Relaxed structures: Sc3S2

A uniaxial stress strained Sc3S2 along [0001]. Positive strain is tensile. The atoms and the rest of the lattice relaxed, so that the only stress is the imposed one.

Sc3S2 (R-3m), relaxed in LDA (VASP):
{"group": "R-3m", "cell": {"a": 3.522, "c": 25.64}, "sites": [["S", "6c", 0, 0, 0.3926], ["Sc", "3a", 0, 0, 0], ["Sc", "6c", 0, 0, 0.2159]]}

Sc3S2 (R-3m), -1.2% uniaxial strain along [0001], relaxed in r2SCAN (our DFT code):
{"group": "R-3m", "cell": {"a": 3.606, "c": 25.977}, "sites": [["S", "6c", 0, 0, 0.392], ["Sc", "3a", 0, 0, 0], ["Sc", "6c", 0, 0, 0.2158]]}

Sc3S2 (R-3m), -1.2% uniaxial strain along [0001], relaxed in PBEsol (our DFT code):
{"group": "R-3m", "cell": {"a": 3.567, "c": 25.596}, "sites": [["S", "6c", 0, 0, 0.3924], ["Sc", "3a", 0, 0, 0], ["Sc", "6c", 0, 0, 0.2163]]}

Sc3S2 (R-3m), -1.2% uniaxial strain along [0001], relaxed in LDA (VASP):
{"group": "R-3m", "cell": {"a": 3.537, "c": 25.332}, "sites": [["S", "6c", 0, 0, 0.3927], ["Sc", "3a", 0, 0, 0], ["Sc", "6c", 0, 0, 0.2161]]}

Sc3S2 (R-3m), +1.2% uniaxial strain along [0001], relaxed in r2SCAN (our DFT code):
{"group": "R-3m", "cell": {"a": 3.58, "c": 26.608}, "sites": [["S", "6c", 0, 0, 0.3918], ["Sc", "3a", 0, 0, 0], ["Sc", "6c", 0, 0, 0.2154]]}

Sc3S2 (R-3m), +1.2% uniaxial strain along [0001], relaxed in PBEsol (our DFT code):
{"group": "R-3m", "cell": {"a": 3.539, "c": 26.218}, "sites": [["S", "6c", 0, 0, 0.3922], ["Sc", "3a", 0, 0, 0], ["Sc", "6c", 0, 0, 0.2159]]}

Sc3S2 (R-3m), +1.2% uniaxial strain along [0001], relaxed in LDA (VASP):
{"group": "R-3m", "cell": {"a": 3.509, "c": 25.948}, "sites": [["S", "6c", 0, 0, 0.3925], ["Sc", "3a", 0, 0, 0], ["Sc", "6c", 0, 0, 0.2157]]}

Sc3S2 (R-3m), +2.4% uniaxial strain along [0001], relaxed in r2SCAN (our DFT code):
{"group": "R-3m", "cell": {"a": 3.569, "c": 26.923}, "sites": [["S", "6c", 0, 0, 0.3917], ["Sc", "3a", 0, 0, 0], ["Sc", "6c", 0, 0, 0.2152]]}

Sc3S2 (R-3m), +2.4% uniaxial strain along [0001], relaxed in PBEsol (our DFT code):
{"group": "R-3m", "cell": {"a": 3.526, "c": 26.529}, "sites": [["S", "6c", 0, 0, 0.3921], ["Sc", "3a", 0, 0, 0], ["Sc", "6c", 0, 0, 0.2158]]}

Sc3S2 (R-3m), +2.4% uniaxial strain along [0001], relaxed in LDA (VASP):
{"group": "R-3m", "cell": {"a": 3.496, "c": 26.256}, "sites": [["S", "6c", 0, 0, 0.3924], ["Sc", "3a", 0, 0, 0], ["Sc", "6c", 0, 0, 0.2156]]}

Sc3S2 (R-3m), +2.4% uniaxial strain along [0001], other dimensions held, relaxed in r2SCAN (our DFT code):
{"group": "R-3m", "cell": {"a": 3.593, "c": 26.923}, "sites": [["S", "6c", 0, 0, 0.3916], ["Sc", "3a", 0, 0, 0], ["Sc", "6c", 0, 0, 0.2155]]}

Sc3S2 (R-3m), +2.4% uniaxial strain along [0001], other dimensions held, relaxed in PBEsol (our DFT code):
{"group": "R-3m", "cell": {"a": 3.552, "c": 26.529}, "sites": [["S", "6c", 0, 0, 0.392], ["Sc", "3a", 0, 0, 0], ["Sc", "6c", 0, 0, 0.2162]]}

Sc3S2 (R-3m), +2.4% uniaxial strain along [0001], other dimensions held, relaxed in LDA (VASP):
{"group": "R-3m", "cell": {"a": 3.522, "c": 26.256}, "sites": [["S", "6c", 0, 0, 0.3923], ["Sc", "3a", 0, 0, 0], ["Sc", "6c", 0, 0, 0.216]]}
